Monoclinic PbZn4S2Te3 from first principles

PbZn4S2Te3 was derived from CdZn4S2Te3 (Cm; itself made from ZnTe by substitution) by replacing Cd by Pb.

How was it computed?
VASP relaxed the cell in HSE06, with PBE PAW potentials (S, Zn, Te_GW, Pb_d), a 450 eV cutoff, Gaussian smearing of 0.02 eV, 25% exact exchange screened at 0.2 1/Å, and energies, forces and stresses corrected to twice the k-points along each axis by r2SCAN's change. A copy was also relaxed with r2SCAN (VASP).

Computing times, on virtual CPUs of a shared Intel Xeon server
Method | k-points | One run
HSE06 (VASP) | 3×3×3 | 4 min on 16 CPUs
r2SCAN (VASP) | 6×6×6 | 4.2 min on 12 CPUs
LAK (VASP) | 6×6×6 | 11 min on 4 CPUs
LMBJ (VASP) | 6×6×6 | 6.3 min on 2 CPUs
One run is the wall time to compute the 10-atom cell from scratch, at fixed geometry with those k-points, plus any analysis of its bands, orbitals and charges, which differs between methods. Semilocal runs correct the energies, forces and stresses of HSE06 (VASP) for a coarse k-mesh, and a single run's time leaves them out.

Spin-orbit coupling is left out of the properties listed below, though the crystal holds Pb and Te. The formation energy's elemental references include the S8 molecule. The HSE06 k-mesh is coarse, which can put its gap about 0.1 eV off.

Where are the atoms?
{"space_group": "Cm (No. 8)", "abc_angstrom": [14.183, 4.293, 10.11], "angles": [90, 115.9, 90], "sites": [["S", "2a", 0.6439, 0, 0.7034], ["S", "2a", 0.1964, 0, 0.0394], ["Zn", "2a", 0.6237, 0, 0.9201], ["Zn", "2a", 0.8066, 0, 0.6991], ["Zn", "2a", 0.1781, 0, 0.2611], ["Zn", "2a", 0.3756, 0, 0.0848], ["Pb", "2a", 0.0147, 0, 0.5518], ["Te", "2a", 0.4144, 0, 0.8444], ["Te", "2a", 0.7658, 0, 0.4169], ["Te", "2a", 0.9808, 0, 0.229]]}

What does the calculation predict?
Property | Method and value
Band gap (eV) | HSE06 gives 2.12, r2SCAN gives 1.73
Formation energy (eV/atom) | HSE06 gives −0.591, r2SCAN gives −0.594
Volume per atom (Å³) | HSE06 gives 27.68, r2SCAN gives 27.24
Harmonic-mean hole mass (m_e) | r2SCAN gives 0.97

In HSE06 the gap is indirect. PBEsol in the program VASP disagrees on the formation energy, giving −0.434 eV/atom.

What is known of its stability?
At 0 K, the machine-learned potential PET-OMAD-S finds it unstable against strain.